Relaxed structures: Bi2Te3

In Bi2Te3 at 2 GPa, every Te atom was replaced by S or Se. Each began in the structure of Bi2Te3, and the atoms and the lattice relaxed at 2 GPa within its symmetry.

Bi2Te3 (R-3m), at 2 GPa, relaxed in vdW-DF (SIESTA):
{"group": "R-3m", "cell": {"a": 4.534, "c": 29.753}, "sites": [["Bi", "6c", 0, 0, 0.2965], ["Te", "3b", 0, 0, 0.5], ["Te", "6c", 0, 0, 0.098]]}

Bi2S3 (R-3m), at 2 GPa, relaxed in r2SCAN (VASP):
{"group": "R-3m", "cell": {"a": 3.912, "c": 26.719}, "sites": [["Bi", "6c", 0, 0, 0.2823], ["S", "3b", 0, 0, 0.5], ["S", "6c", 0, 0, 0.109]]}

Bi2S3 (R-3m), at 2 GPa, relaxed in PBEsol (VASP):
{"group": "R-3m", "cell": {"a": 3.837, "c": 26.46}, "sites": [["Bi", "6c", 0, 0, 0.2834], ["S", "3b", 0, 0, 0.5], ["S", "6c", 0, 0, 0.1111]]}

Bi2S3 (R-3m), at 2 GPa, relaxed in vdW-DF (SIESTA):
{"group": "R-3m", "cell": {"a": 4.064, "c": 26.998}, "sites": [["Bi", "6c", 0, 0, 0.2835], ["S", "3b", 0, 0, 0.5], ["S", "6c", 0, 0, 0.1081]]}

Bi2Se3 (R-3m), at 2 GPa, relaxed in r2SCAN (VASP):
{"group": "R-3m", "cell": {"a": 4.098, "c": 27.446}, "sites": [["Bi", "6c", 0, 0, 0.2116], ["Se", "3a", 0, 0, 0], ["Se", "6c", 0, 0, 0.3952]]}

Bi2Se3 (R-3m), at 2 GPa, relaxed in PBEsol (VASP):
{"group": "R-3m", "cell": {"a": 4.037, "c": 27.221}, "sites": [["Bi", "6c", 0, 0, 0.2892], ["Se", "3b", 0, 0, 0.5], ["Se", "6c", 0, 0, 0.1065]]}

Bi2Se3 (R-3m), at 2 GPa, relaxed in vdW-DF (SIESTA):
{"group": "R-3m", "cell": {"a": 4.273, "c": 28.055}, "sites": [["Bi", "6c", 0, 0, 0.2896], ["Se", "3b", 0, 0, 0.5], ["Se", "6c", 0, 0, 0.1033]]}
